Relaxed structures: CsGaH4

Films of CsGaH4 with (100) faces were cut to different thicknesses. Each has the bulk's composition, and bare surfaces. The in-plane lattice was held at the bulk's, and all atoms relaxed.

CsGaH4 (Pnma), relaxed in HSE06 (our DFT code) (doubtful: two programs disagree under PBEsol):
{"group": "Pnma", "cell": {"a": 10.05, "b": 5.972, "c": 7.98}, "sites": [["Cs", "4c", 0.186, 0.25, 0.163], ["Ga", "4c", 0.0577, 0.25, 0.698], ["H", "4c", 0.0896, 0.75, 0.3752], ["H", "4c", 0.1688, 0.25, 0.5553], ["H", "8d", 0.0786, 0.0335, 0.8141]]}

The (100) surface of CsGaH4 (Pnma), 4.9 Å film, relaxed in HSE06 (our DFT code) (doubtful: two programs disagree under PBEsol):
12
Lattice="5.9721 0 0 0 7.9765 0 0 0 16.6636" pbc="T T F"
H 1.493 7.145 5.942
H 0.198 5.075 6.971
H 2.788 5.075 6.971
Ga 1.493 6.008 7.045
Cs 1.493 2.046 7.269
H 4.479 1.26 8.158
H 1.493 6.716 8.505
Cs 4.479 5.93 9.394
Ga 4.479 1.968 9.619
H 3.184 2.901 9.692
H 5.774 2.901 9.692
H 4.479 0.831 10.722

The (100) surface of CsGaH4 (Pnma), 4.9 Å film, relaxed in PBEsol (GPAW) (doubtful: two programs disagree under PBEsol):
12
Lattice="5.699 0 0 0 7.7253 0 0 0 16.6636" pbc="T T F"
H 1.425 6.943 5.853
H 0.102 4.86 6.969
H 2.748 4.86 6.969
Ga 1.425 5.814 7.009
Cs 1.425 1.975 7.234
H 4.274 1.143 8.187
H 1.425 6.582 8.477
Cs 4.274 5.751 9.429
Ga 4.274 1.911 9.655
H 2.951 2.865 9.695
H 5.597 2.865 9.695
H 4.274 0.783 10.811

The (100) surface of CsGaH4 (Pnma), 4.9 Å film, relaxed in r2SCAN (our DFT code) (doubtful: two programs disagree under PBEsol):
12
Lattice="5.8853 0 0 0 7.8713 0 0 0 16.6636" pbc="T T F"
H 1.471 7.024 5.913
H 0.185 4.996 6.982
H 2.758 4.996 6.982
Ga 1.471 5.924 7.037
Cs 1.471 2.011 7.232
H 4.414 1.208 8.195
H 1.471 6.664 8.469
Cs 4.414 5.86 9.431
Ga 4.414 1.947 9.626
H 3.127 2.875 9.681
H 5.701 2.875 9.681
H 4.414 0.847 10.751

The (100) surface of CsGaH4 (Pnma), 9.9 Å film, relaxed in HSE06 (our DFT code) (doubtful: two programs disagree under PBEsol):
24
Lattice="5.9721 0 0 0 7.9765 0 0 0 21.5955" pbc="T T F"
H 1.493 7.134 5.716
H 0.203 5.137 6.885
H 2.783 5.137 6.885
Ga 1.493 6.084 6.908
Cs 1.493 2.088 6.955
H 4.479 1.146 7.966
H 1.493 6.907 8.301
Ga 4.479 1.891 9.39
Cs 4.479 5.881 9.409
H 3.176 2.812 9.476
H 5.782 2.812 9.476
H 4.479 0.831 10.572
H 1.493 4.82 11.023
H 0.19 6.8 12.119
H 2.796 6.8 12.119
Cs 1.493 1.893 12.187
Ga 1.493 5.879 12.206
H 4.479 2.918 13.295
H 1.493 5.134 13.629
Cs 4.479 6.077 14.641
H 3.189 1.149 14.711
H 5.77 1.149 14.711
Ga 4.479 2.095 14.687
H 4.479 3.145 15.88

The (100) surface of CsGaH4 (Pnma), 9.9 Å film, relaxed in PBEsol (GPAW) (doubtful: two programs disagree under PBEsol):
24
Lattice="5.699 0 0 0 7.7253 0 0 0 21.5955" pbc="T T F"
H 1.425 6.928 5.674
H 0.107 4.903 6.891
H 2.743 4.903 6.891
Ga 1.425 5.868 6.899
Cs 1.425 2.008 6.968
H 4.274 1.044 8.024
H 1.425 6.725 8.312
Cs 4.274 5.715 9.431
Ga 4.274 1.855 9.45
H 2.942 2.796 9.507
H 5.606 2.796 9.507
H 4.274 0.811 10.693
H 1.425 4.673 10.902
Ga 1.425 5.717 12.145
H 0.093 6.659 12.089
H 2.757 6.659 12.089
Cs 1.425 1.853 12.165
H 4.274 2.863 13.283
H 1.425 4.906 13.571
Cs 4.274 5.871 14.627
H 2.956 1.04 14.705
H 5.592 1.04 14.705
Ga 4.274 2.005 14.696
H 4.274 3.066 15.922

The (100) surface of CsGaH4 (Pnma), 9.9 Å film, relaxed in r2SCAN (our DFT code) (doubtful: two programs disagree under PBEsol):
24
Lattice="5.8853 0 0 0 7.8713 0 0 0 21.5955" pbc="T T F"
H 1.471 7.018 5.72
Cs 1.471 2.057 6.947
H 0.189 5.056 6.907
H 2.754 5.056 6.907
Ga 1.471 5.996 6.922
H 4.414 1.094 8.024
H 1.471 6.834 8.294
Ga 4.414 1.874 9.415
Cs 4.414 5.809 9.443
H 3.12 2.791 9.48
H 5.708 2.791 9.48
H 4.414 0.854 10.619
H 1.471 4.789 10.977
H 0.178 6.727 12.116
H 2.765 6.727 12.116
Cs 1.471 1.873 12.152
Ga 1.471 5.809 12.181
H 4.414 2.898 13.302
H 1.471 5.03 13.572
Cs 4.414 5.993 14.649
H 3.131 1.121 14.688
H 5.697 1.121 14.688
Ga 4.414 2.06 14.673
H 4.414 3.082 15.876

The (100) surface of CsGaH4 (Pnma), 14.8 Å film, relaxed in HSE06 (our DFT code) (doubtful: two programs disagree under PBEsol):
36
Lattice="5.9721 0 0 0 7.9765 0 0 0 26.5275" pbc="T T F"
H 1.493 7.117 5.556
H 0.203 5.128 6.737
H 2.783 5.128 6.737
Cs 1.493 2.076 6.757
Ga 1.493 6.076 6.757
H 4.479 1.104 7.776
H 1.493 6.91 8.143
Ga 4.479 1.856 9.193
H 3.176 2.777 9.281
H 5.782 2.777 9.281
Cs 4.479 5.842 9.285
H 4.479 0.809 10.389
H 1.493 4.81 10.806
Cs 1.493 1.833 11.908
H 0.194 6.732 12.001
H 2.792 6.732 12.001
Ga 1.493 5.799 12.055
H 4.479 3.012 13.107
H 1.493 4.965 13.421
H 3.18 1.245 14.526
H 5.778 1.245 14.526
Ga 4.479 2.177 14.473
Cs 4.479 6.144 14.62
H 4.479 3.166 15.721
H 1.493 7.167 16.138
Cs 1.493 2.134 17.242
H 0.19 5.2 17.246
H 2.796 5.2 17.246
Ga 1.493 6.12 17.335
H 4.479 1.067 18.385
H 1.493 6.872 18.751
Ga 4.479 1.901 19.77
H 3.189 2.849 19.791
H 5.769 2.849 19.791
Cs 4.479 5.9 19.77
H 4.479 0.86 20.972

The (100) surface of CsGaH4 (Pnma), 14.8 Å film, relaxed in PBEsol (GPAW) (doubtful: two programs disagree under PBEsol):
36
Lattice="5.699 0 0 0 7.7253 0 0 0 26.5275" pbc="T T F"
H 1.425 6.903 5.538
Cs 1.425 1.994 6.785
H 0.107 4.89 6.773
H 2.743 4.89 6.773
Ga 1.425 5.856 6.776
H 4.274 0.996 7.852
H 1.425 6.73 8.179
Ga 4.274 1.825 9.264
H 2.943 2.767 9.317
H 5.606 2.767 9.317
Cs 4.274 5.683 9.333
H 4.274 0.803 10.528
H 1.425 4.664 10.739
Cs 1.425 1.798 11.914
Ga 1.425 5.65 12.036
H 0.097 6.602 11.997
H 2.752 6.602 11.997
H 4.274 2.957 13.114
H 1.425 4.768 13.414
H 2.947 1.123 14.53
H 5.602 1.123 14.53
Ga 4.274 2.075 14.492
Cs 4.274 5.928 14.613
H 4.274 3.061 15.788
H 1.425 6.922 16
Cs 1.425 2.042 17.195
H 0.093 4.958 17.211
H 2.756 4.958 17.211
Ga 1.425 5.9 17.263
H 4.274 0.996 18.349
H 1.425 6.73 18.675
Cs 4.274 5.731 19.742
Ga 4.274 1.869 19.751
H 2.956 2.835 19.755
H 5.592 2.835 19.755
H 4.274 0.822 20.99

The (100) surface of CsGaH4 (Pnma), 14.8 Å film, relaxed in r2SCAN (our DFT code) (doubtful: two programs disagree under PBEsol):
36
Lattice="5.8853 0 0 0 7.8713 0 0 0 26.5275" pbc="T T F"
H 1.471 6.993 5.575
Cs 1.471 2.043 6.76
H 0.188 5.044 6.782
H 2.754 5.044 6.782
Ga 1.471 5.985 6.791
H 4.414 1.044 7.851
H 1.471 6.84 8.152
Ga 4.414 1.842 9.229
H 3.12 2.76 9.289
H 5.708 2.76 9.289
Cs 4.414 5.774 9.343
H 4.414 0.843 10.454
H 1.471 4.777 10.802
Cs 1.471 1.811 11.892
H 0.181 6.661 12.025
H 2.762 6.661 12.025
Ga 1.471 5.733 12.065
H 4.414 2.994 13.122
H 1.471 4.877 13.405
H 3.123 1.21 14.503
H 5.704 1.21 14.503
Ga 4.414 2.138 14.463
Cs 4.414 6.061 14.636
H 4.414 3.095 15.725
H 1.471 7.029 16.074
Cs 1.471 2.098 17.185
H 0.178 5.111 17.238
H 2.765 5.111 17.238
Ga 1.471 6.029 17.298
H 4.414 1.031 18.376
H 1.471 6.827 18.676
Ga 4.414 1.886 19.737
H 3.131 2.827 19.746
H 5.697 2.827 19.746
Cs 4.414 5.828 19.767
H 4.414 0.878 20.953
